Crystal record: Ru4CoIr7 (C2)

Ru4CoIr7 was built from RuCo2 (Immm; itself made from Co by substitution) by replacing 87.5% of the Co by Ir in an ordered pattern.

How was it computed?
Our DFT code relaxed the cell in r2SCAN, with our DFT code's soft PAW datasets, plane waves to 500 eV, Gaussian smearing of 0.1 eV. That geometry also served for the hybrid HSE06 (our DFT code). A copy was also relaxed with the machine-learned potential MACE-MPA-0.

Computing times, on virtual CPUs of a shared AMD EPYC server
Method | k-points | One run
r2SCAN (our DFT code) | 7×6×6 | 4.5 min on 1 CPU
r2SCAN (VASP) | 7×6×6 | not given
TM (VASP) | 7×6×6 | not given
r2SCAN+rVV10 (our DFT code) | 7×6×6 | 86 s on 2 CPUs
HSE06 (our DFT code) | 7×6×6 | 2.3 min on 12 CPUs
MACE-MPA-0 | n/a | under 1 s on 1 CPU
One run is the wall time to compute the 12-atom cell from scratch, at fixed geometry with those k-points, plus any analysis of its bands, orbitals and charges, which differs between methods.

The properties listed below are for a state with no moment on Co. HSE06 tends to make a metal's bands too wide and its moments too large, so a GGA is often nearer to measurement. The density of states is a broadened average over interpolated bands, and can be 20% or more from the value at the Fermi level itself. A review of the runs doubts the formation energy from r2SCAN (our DFT code), r2SCAN+rVV10 (our DFT code) and HSE06 (our DFT code), as a missing or small moment may come from starting with too little spin, or none.

What does the calculation predict?
Formation energy (eV/atom): r2SCAN gives 0.013, MACE-MPA-0 gives −0.004
Volume per atom (Å³): r2SCAN gives 13.66, MACE-MPA-0 gives 14.05
Density of states within 0.4 eV of E_F (states/eV per atom): r2SCAN gives 0.94, HSE06 gives 0.71

It has no band gap in r2SCAN, and the states at the Fermi level are mainly Ir d and Ru d. It has none in HSE06 either.

What is known of its stability?
At 0 K, MACE-MPA-0 finds no imaginary vibration in a supercell of 24 atoms.

Where are the atoms?
The crystal is monoclinic, C2 (No. 5), with a = 8.892 Å, b = 8.051 Å, c = 4.650 Å, β = 99.9°. Its sites are Ir 4c (0.247, 0.083, 0.746), 2b (0, 0.590, 1/2), 2a (0, 0.083, 0), 4c (0.247, 0.915, 0.251), 2a (0, 0.415, 0); Co 2b (0, 0.916, 1/2); Ru 4c (0.251, 0.251, 0.252), 2b (0, 0.248, 1/2), 2a (0, 0.751, 0).